La2Sc2Sb2P (I4/mmm)

The starting structure is a calculated one from the Alexandria database (agm004543380).

We optimised the atoms and lattice with plane-wave r2SCAN in our DFT code, keeping the symmetry. We then ran the hybrid HSE06 (our DFT code) on the result. For comparison we relaxed it with PBEsol (our DFT code).

Computing times, on virtual CPUs of a shared Intel Xeon server
Method | k-points | One run
r2SCAN (our DFT code) | 7×7×7 | 1.9 min on 1 CPU
r2SCAN (VASP) | 7×7×7 | not given
PBEsol (our DFT code) | 7×7×7 | 72 s on 1 CPU
r2SCAN+SOC (our DFT code) | 7×7×7 | 2.5 min on 2 CPUs
HLE17 (VASP) | 7×7×7 | not given
r2SCAN-L (VASP) | 7×7×7 | not given
HSE06 (our DFT code) | 7×7×7 | 94 s on 8 CPUs
One run is the wall time to compute the 7-atom cell from scratch, at fixed geometry with those k-points, plus any analysis of its bands, orbitals and charges, which differs between methods.

The formation energy's elemental references include orthorhombic P. HSE06 tends to make a metal's bands too wide and its moments too large, so a GGA is often nearer to measurement. The density of states is a broadened average over interpolated bands, and can be 20% or more from the value at the Fermi level itself.

The crystal is tetragonal (I4/mmm). Its primitive cell in JSON:
{"lattice_angstrom": [[0.0, -4.8462, 0.0], [-4.8462, 0.0, 0.0], [2.4231, -2.4231, -8.3196]], "species": ["P", "Sc", "Sc", "Sb", "Sb", "La", "La"], "fractional": [[0.0, 0.0, 0.0], [0.5, 0.0, 0.0], [0.0, 0.5, 0.0], [0.3716, 0.6284, 0.2568], [0.6284, 0.3716, 0.7432], [0.1707, 0.8293, 0.6585], [0.8293, 0.1707, 0.3415]]}

Property | Method and value
Formation energy (eV/atom) | r2SCAN gives −1.290, PBEsol gives −1.145
Volume per atom (Å³) | r2SCAN gives 27.91, PBEsol gives 26.85
Bulk modulus (GPa) | PBEsol gives 68
Density of states at E_F (states/eV per atom) | r2SCAN gives 0.85, HSE06 gives 0.64, PBEsol gives 0.88
Shear modulus (GPa) | PBEsol gives 37
Debye temperature from elasticity (K) | PBEsol gives 284

It has no band gap in r2SCAN, and the states at the Fermi level are mainly La d and Sc d. It has none in HSE06 either. HLE17 in the program VASP disagrees on the density of states at E_F, giving 2.36 states/eV per atom.

At 0 K, PBEsol finds no imaginary vibration at the zone centre.